Relaxed structures: TiMn2Fe5

Biaxial strain was applied to TiMn2Fe5 in the (001) plane. Positive strain is tensile. The atoms and the rest of the lattice relaxed, so that the only stress is the imposed one.

TiMn2Fe5 (I4/mmm), -3% biaxial strain in the (001) plane, spin-polarized, relaxed in r2SCAN (doubtful):
{"group": "I4/mmm", "cell": {"a": 3.471, "c": 16.681}, "sites": [["Fe", "2b", 0, 0, 0.5], ["Fe", "8g", 0, 0.5, 0.1258], ["Mn", "4e", 0, 0, 0.253], ["Ti", "2a", 0, 0, 0]]}

TiMn2Fe5 (I4/mmm), -3% biaxial strain in the (001) plane, spin-polarized, relaxed in PBEsol (doubtful):
{"group": "I4/mmm", "cell": {"a": 3.366, "c": 14.978}, "sites": [["Fe", "2b", 0, 0, 0.5], ["Fe", "8g", 0, 0.5, 0.1333], ["Mn", "4e", 0, 0, 0.2473], ["Ti", "2a", 0, 0, 0]]}

TiMn2Fe5 (I4/mmm), -1.5% biaxial strain in the (001) plane, spin-polarized, relaxed in r2SCAN (doubtful):
{"group": "I4/mmm", "cell": {"a": 3.525, "c": 16.538}, "sites": [["Fe", "2b", 0, 0, 0.5], ["Fe", "8g", 0, 0.5, 0.1256], ["Mn", "4e", 0, 0, 0.2519], ["Ti", "2a", 0, 0, 0]]}

TiMn2Fe5 (I4/mmm), -1.5% biaxial strain in the (001) plane, spin-polarized, relaxed in PBEsol (doubtful):
{"group": "I4/mmm", "cell": {"a": 3.418, "c": 14.751}, "sites": [["Fe", "2b", 0, 0, 0.5], ["Fe", "8g", 0, 0.5, 0.1336], ["Mn", "4e", 0, 0, 0.2473], ["Ti", "2a", 0, 0, 0]]}

TiMn2Fe5 (I4/mmm), +1.5% biaxial strain in the (001) plane, spin-polarized, relaxed in r2SCAN (doubtful):
{"group": "I4/mmm", "cell": {"a": 3.632, "c": 16.117}, "sites": [["Fe", "2b", 0, 0, 0.5], ["Fe", "8g", 0, 0.5, 0.1262], ["Mn", "4e", 0, 0, 0.2512], ["Ti", "2a", 0, 0, 0]]}

TiMn2Fe5 (I4/mmm), +1.5% biaxial strain in the (001) plane, spin-polarized, relaxed in PBEsol (doubtful):
{"group": "I4/mmm", "cell": {"a": 3.523, "c": 14.316}, "sites": [["Fe", "2b", 0, 0, 0.5], ["Fe", "8g", 0, 0.5, 0.1342], ["Mn", "4e", 0, 0, 0.2479], ["Ti", "2a", 0, 0, 0]]}

TiMn2Fe5 (I4/mmm), +3% biaxial strain in the (001) plane, spin-polarized, relaxed in r2SCAN (doubtful):
{"group": "I4/mmm", "cell": {"a": 3.686, "c": 15.755}, "sites": [["Fe", "2b", 0, 0, 0.5], ["Fe", "8g", 0, 0.5, 0.1273], ["Mn", "4e", 0, 0, 0.2509], ["Ti", "2a", 0, 0, 0]]}

TiMn2Fe5 (I4/mmm), +3% biaxial strain in the (001) plane, spin-polarized, relaxed in PBEsol (doubtful):
{"group": "I4/mmm", "cell": {"a": 3.575, "c": 14.059}, "sites": [["Fe", "2b", 0, 0, 0.5], ["Fe", "8g", 0, 0.5, 0.1344], ["Mn", "4e", 0, 0, 0.2481], ["Ti", "2a", 0, 0, 0]]}

TiMn2Fe5 (I4/mmm), +3% biaxial strain in the (001) plane, other dimensions held, spin-polarized, relaxed in r2SCAN (doubtful):
{"group": "I4/mmm", "cell": {"a": 3.686, "c": 16.37}, "sites": [["Fe", "2b", 0, 0, 0.5], ["Fe", "8g", 0, 0.5, 0.1266], ["Mn", "4e", 0, 0, 0.2512], ["Ti", "2a", 0, 0, 0]]}

TiMn2Fe5 (I4/mmm), +3% biaxial strain in the (001) plane, other dimensions held, spin-polarized, relaxed in PBEsol (doubtful):
{"group": "I4/mmm", "cell": {"a": 3.575, "c": 14.536}, "sites": [["Fe", "2b", 0, 0, 0.5], ["Fe", "8g", 0, 0.5, 0.1349], ["Mn", "4e", 0, 0, 0.249], ["Ti", "2a", 0, 0, 0]]}
